Computed properties of Hf2ZrS5Se (Cm)

The starting structure is that of HfS2 (P-3m1), with 1/6 of the S replaced by Se and 1/3 of the Hf replaced by Zr in one ordered arrangement.

The geometry is from PBE+D3(BJ) (VASP, 450 eV cutoff) under symmetry constraints. Single-point runs followed with the hybrid HSE06@PBE (GPAW). Values from the machine-learned potential PET-OMat-S+D3(BJ) follow a separate relaxation.

Computing times, on virtual CPUs of a shared server
Method | k-points | One run
PBE+D3(BJ) (VASP) | 7×7×3 | not given
HSE06@PBE (GPAW) | 4×4×2 | 5.8 min on 2 CPUs
PET-OMat-S+D3(BJ) | n/a | under 1 s on 1 CPU
One run is the wall time to compute the 9-atom cell from scratch, at fixed geometry with those k-points, plus any analysis of its bands, orbitals and charges, which differs between methods.

The formation energy's elemental references include the S8 molecule.

Band gap (eV): PBE+D3(BJ) gives 0.68, HSE06@PBE gives 1.57
Formation energy (eV/atom): PBE+D3(BJ) gives −1.626, PET-OMat-S+D3(BJ) gives −1.635
Volume per atom (Å³): PBE+D3(BJ) gives 22.10, PET-OMat-S+D3(BJ) gives 22.12
Bulk modulus (GPa): PBE+D3(BJ) gives 39, PET-OMat-S+D3(BJ) gives 40

In PBE+D3(BJ) the gap is indirect; the valence edge is mainly S p and Se p; the conduction edge is mainly Hf d and Zr d.

At 0 K, PET-OMat-S+D3(BJ) finds no imaginary vibration in a supercell of 36 atoms.

The crystal is monoclinic (Cm). Its primitive cell in POSCAR format:
Hf2ZrS5Se
1.0
0 -3.6313 0
-6.6091 1.8157 -0.1025
2.2563 0 -8.2521
S Se Zr Hf
5 1 1 2
Direct
0.4729 0.9457 0.1977
0.5258 0.0515 0.8035
0.8034 0.6068 0.8581
0.8601 0.7202 0.4739
0.1384 0.2767 0.5295
0.2036 0.4071 0.1322
0.9976 0.9952 0.9997
0.3332 0.6664 0.6666
0.6652 0.3303 0.3388